Magnetic moments of MnV2CSn (P4/mmm)

The starting structure is that of Mn3GeC (I4/mcm), with the Mn on one of its sites replaced by V, and Ge replaced by Sn.

VASP relaxed the atoms and the lattice in PBE, with PBE PAW potentials (C, V_pv, Mn_pv, Sn_d), a 520 eV cutoff, Gaussian smearing of 0.1 eV and 6×6×6 k-points along the computed cell's own vectors. The spins are collinear and spin–orbit coupling is left out, so no moment has an orbital part. An atom's moment is the part within a sphere round it, so the atoms' moments needn't add up to the cell's. In a test, such moments on V to Ni lay typically 0.2 to 0.4 μB from measured ordered moments. In a test, a search of spin orders like the one below ended with antiparallel spins for three in four known antiferromagnets, and with parallel ones for seven in eight ferromagnets.

Computing times, on virtual CPUs of a shared server
Method | k-points | Work | Runs | Total CPU time
PBE (VASP) | 6×6×6 | 1 cell of 10 atoms, relaxed | 9 | 2.8 h
A total includes any relaxation, mostly from another method's geometry, and further runs for band edges, spin states, other properties or references, whose cells and meshes can differ.

The PBE formation energy is against the pure elements, each relaxed by the same method, and has no fitted corrections. In a test on known compounds, such values lay typically 0.05 eV per atom from measured enthalpies, and over 0.18 in one case of ten. It doesn't show whether the crystal is stable against other compounds.

Property | Method and value
Net spin moment of the 10-atom cell | PBE gives 0.00 μB
Formation energy | PBE gives −0.159 eV/atom
Volume | PBE gives 13.21 Å³ per atom

In PBE the state given has antiparallel spins that cancel, and no gap or one of under 0.1 eV. Its spins started with sizes of 4 μB on Mn. The crystal was first relaxed from a start with parallel spins, and two other patterns of signs were then tried at that geometry. The lower lay 142 meV per atom of Mn below the first state, so it was relaxed in its turn and is the one given. The first had parallel spins, with a net moment of 4.63 μB for this cell. An order that wasn't tried may lie lower. The relaxation kept the symmetry of the atoms and their starting spins. Any distortions of under 0.02 Å were then averaged out. The crystal started in the space group I4/mcm and ended in P4/mmm. That change may belong to this one state at 0 K, and need not be seen in a sample.

The crystal is tetragonal (P4/mmm). Its 10-atom cell in extended XYZ format, in Å:
10
Lattice="-2.8701 2.8701 4.0093 2.8701 -2.8701 4.0093 2.8701 2.8701 -4.0093" pbc="T T T"
C 0 0 4.009
C 0 0 0
V 1.435 1.435 0
V 1.435 -1.435 4.009
V 1.435 1.435 4.009
V -1.435 1.435 4.009
Mn 0 0 6.014
Mn 0 0 2.005
Sn 0 2.87 2.005
Sn 2.87 0 2.005

Spin moments in μB, in the same order of atoms:
PBE: 0.00 0.00 0.00 0.00 0.00 0.00 2.60 −2.60 0.00 0.00